Relaxed structures: WRu2Zn

Hydrostatic pressure was applied to WRu2Zn. The atoms and the lattice relaxed at each pressure.

WRu2Zn (Fm-3m), relaxed in vdW-DF-cx (VASP):
{"group": "Fm-3m", "cell": {"a": 6.067}, "sites": [["Ru", "8c", 0.25, 0.25, 0.25], ["W", "4a", 0, 0, 0], ["Zn", "4b", 0, 0, 0.5]]}

WRu2Zn (Fm-3m), relaxed in LAK (VASP):
{"group": "Fm-3m", "cell": {"a": 6.143}, "sites": [["Ru", "8c", 0.25, 0.25, 0.25], ["W", "4a", 0, 0, 0], ["Zn", "4b", 0, 0, 0.5]]}

WRu2Zn (Fm-3m), at 2.5 GPa, relaxed in r2SCAN (our DFT code):
{"group": "Fm-3m", "cell": {"a": 6.06}, "sites": [["Ru", "8c", 0.25, 0.25, 0.25], ["W", "4a", 0, 0, 0], ["Zn", "4b", 0, 0, 0.5]]}

WRu2Zn (Fm-3m), at 2.5 GPa, relaxed in PBEsol (our DFT code):
{"group": "Fm-3m", "cell": {"a": 6.036}, "sites": [["Ru", "8c", 0.25, 0.25, 0.25], ["W", "4a", 0, 0, 0], ["Zn", "4b", 0, 0, 0.5]]}

WRu2Zn (Fm-3m), at 2.5 GPa, relaxed in vdW-DF3-opt1 (Quantum ESPRESSO):
{"group": "Fm-3m", "cell": {"a": 6.05}, "sites": [["Ru", "8c", 0.25, 0.25, 0.25], ["W", "4a", 0, 0, 0], ["Zn", "4b", 0, 0, 0.5]]}

WRu2Zn (Fm-3m), at 2.5 GPa, relaxed in LAK (VASP):
{"group": "Fm-3m", "cell": {"a": 6.124}, "sites": [["Ru", "8c", 0.25, 0.25, 0.25], ["W", "4a", 0, 0, 0], ["Zn", "4b", 0, 0, 0.5]]}

WRu2Zn (Fm-3m), at 2.5 GPa, relaxed in HSE06 (our DFT code):
{"group": "Fm-3m", "cell": {"a": 6.044}, "sites": [["Ru", "8c", 0.25, 0.25, 0.25], ["W", "4a", 0, 0, 0], ["Zn", "4b", 0, 0, 0.5]]}

WRu2Zn (Fm-3m), at 5 GPa, relaxed in r2SCAN (our DFT code):
{"group": "Fm-3m", "cell": {"a": 6.043}, "sites": [["Ru", "8c", 0.25, 0.25, 0.25], ["W", "4a", 0, 0, 0], ["Zn", "4b", 0, 0, 0.5]]}

WRu2Zn (Fm-3m), at 5 GPa, relaxed in PBEsol (our DFT code):
{"group": "Fm-3m", "cell": {"a": 6.019}, "sites": [["Ru", "8c", 0.25, 0.25, 0.25], ["W", "4a", 0, 0, 0], ["Zn", "4b", 0, 0, 0.5]]}

WRu2Zn (Fm-3m), at 5 GPa, relaxed in vdW-DF3-opt1 (Quantum ESPRESSO):
{"group": "Fm-3m", "cell": {"a": 6.033}, "sites": [["Ru", "8c", 0.25, 0.25, 0.25], ["W", "4a", 0, 0, 0], ["Zn", "4b", 0, 0, 0.5]]}

WRu2Zn (Fm-3m), at 5 GPa, relaxed in LAK (VASP):
{"group": "Fm-3m", "cell": {"a": 6.106}, "sites": [["Ru", "8c", 0.25, 0.25, 0.25], ["W", "4a", 0, 0, 0], ["Zn", "4b", 0, 0, 0.5]]}

WRu2Zn (Fm-3m), at 5 GPa, relaxed in HSE06 (our DFT code):
{"group": "Fm-3m", "cell": {"a": 6.027}, "sites": [["Ru", "8c", 0.25, 0.25, 0.25], ["W", "4a", 0, 0, 0], ["Zn", "4b", 0, 0, 0.5]]}

WRu2Zn (Fm-3m), at 7.5 GPa, relaxed in r2SCAN (our DFT code):
{"group": "Fm-3m", "cell": {"a": 6.026}, "sites": [["Ru", "8c", 0.25, 0.25, 0.25], ["W", "4a", 0, 0, 0], ["Zn", "4b", 0, 0, 0.5]]}

WRu2Zn (Fm-3m), at 7.5 GPa, relaxed in PBEsol (our DFT code):
{"group": "Fm-3m", "cell": {"a": 6.003}, "sites": [["Ru", "8c", 0.25, 0.25, 0.25], ["W", "4a", 0, 0, 0], ["Zn", "4b", 0, 0, 0.5]]}

WRu2Zn (Fm-3m), at 7.5 GPa, relaxed in vdW-DF3-opt1 (Quantum ESPRESSO):
{"group": "Fm-3m", "cell": {"a": 6.017}, "sites": [["Ru", "8c", 0.25, 0.25, 0.25], ["W", "4a", 0, 0, 0], ["Zn", "4b", 0, 0, 0.5]]}

WRu2Zn (Fm-3m), at 7.5 GPa, relaxed in LAK (VASP):
{"group": "Fm-3m", "cell": {"a": 6.087}, "sites": [["Ru", "8c", 0.25, 0.25, 0.25], ["W", "4a", 0, 0, 0], ["Zn", "4b", 0, 0, 0.5]]}

WRu2Zn (Fm-3m), at 7.5 GPa, relaxed in HSE06 (our DFT code):
{"group": "Fm-3m", "cell": {"a": 6.012}, "sites": [["Ru", "8c", 0.25, 0.25, 0.25], ["W", "4a", 0, 0, 0], ["Zn", "4b", 0, 0, 0.5]]}

WRu2Zn (Fm-3m), at 10 GPa, relaxed in r2SCAN (our DFT code):
{"group": "Fm-3m", "cell": {"a": 6.011}, "sites": [["Ru", "8c", 0.25, 0.25, 0.25], ["W", "4a", 0, 0, 0], ["Zn", "4b", 0, 0, 0.5]]}

WRu2Zn (Fm-3m), at 10 GPa, relaxed in PBEsol (our DFT code):
{"group": "Fm-3m", "cell": {"a": 5.988}, "sites": [["Ru", "8c", 0.25, 0.25, 0.25], ["W", "4a", 0, 0, 0], ["Zn", "4b", 0, 0, 0.5]]}

WRu2Zn (Fm-3m), at 10 GPa, relaxed in vdW-DF-cx (VASP):
{"group": "Fm-3m", "cell": {"a": 6.001}, "sites": [["Ru", "8c", 0.25, 0.25, 0.25], ["W", "4a", 0, 0, 0], ["Zn", "4b", 0, 0, 0.5]]}

WRu2Zn (Fm-3m), at 10 GPa, relaxed in vdW-DF3-opt1 (Quantum ESPRESSO):
{"group": "Fm-3m", "cell": {"a": 6.001}, "sites": [["Ru", "8c", 0.25, 0.25, 0.25], ["W", "4a", 0, 0, 0], ["Zn", "4b", 0, 0, 0.5]]}

WRu2Zn (Fm-3m), at 10 GPa, relaxed in LAK (VASP):
{"group": "Fm-3m", "cell": {"a": 6.07}, "sites": [["Ru", "8c", 0.25, 0.25, 0.25], ["W", "4a", 0, 0, 0], ["Zn", "4b", 0, 0, 0.5]]}

WRu2Zn (Fm-3m), at 10 GPa, relaxed in HSE06 (our DFT code):
{"group": "Fm-3m", "cell": {"a": 5.996}, "sites": [["Ru", "8c", 0.25, 0.25, 0.25], ["W", "4a", 0, 0, 0], ["Zn", "4b", 0, 0, 0.5]]}
